Computed properties of NbTiV2O8 (Imm2)

This crystal was modelled from HfTiV2O8 (Imm2; itself made from TiO2 by substitution) by replacing Hf by Nb.

Structure relaxed by LDA in a DFT program. Relaxed separately: the machine-learned potential MACE-MPA-0.

Computing times, on virtual CPUs of a shared Intel Xeon (Granite Rapids) server
Method | k-points | One run
LDA | 8×8×8 | 96 s on 6 CPUs
HSE06 | 4×4×4 | 6 min on 6 CPUs
MACE-MPA-0 | n/a | under 1 s on 1 CPU
One run is the wall time to compute the 12-atom cell from scratch, at fixed geometry with those k-points, plus any analysis of its bands, orbitals and charges, which differs between methods.

The density of states is a broadened average over interpolated bands, and can be 20% or more from the value at the Fermi level itself. LDA often misses the gap of magnetic compounds like this one. The spins were started parallel, and another order may lie lower.

The crystal is orthorhombic, Imm2 (No. 44), with a = 6.448 Å, b = 6.492 Å, c = 5.784 Å. Its sites are O 4c (0.297, 0, 0.757), 4d (0, 0.205, 0.508), 4c (0.305, 0, 0.251), 4d (0, 0.200, 0.997); Ti 2b (0, 1/2, 0.000); V 2b (0, 1/2, 0.488), 2a (0, 0, 0.739); Nb 2a (0, 0, 0.246).

At 0 K, MACE-MPA-0 finds it unstable, with imaginary vibration at the zone centre (down to 63i cm⁻¹).

Method | Formation energy (eV/atom) | Spin moment per atom (μB) | Volume per atom (Å³) | Density of states within 0.4 eV of E_F (states/eV per atom)
LDA | −2.939 | 0.24 | 10.09 | 0.42
MACE-MPA-0 | n/a | n/a | 11.10 | n/a

It has no band gap in LDA, and the states at the Fermi level are mainly V d.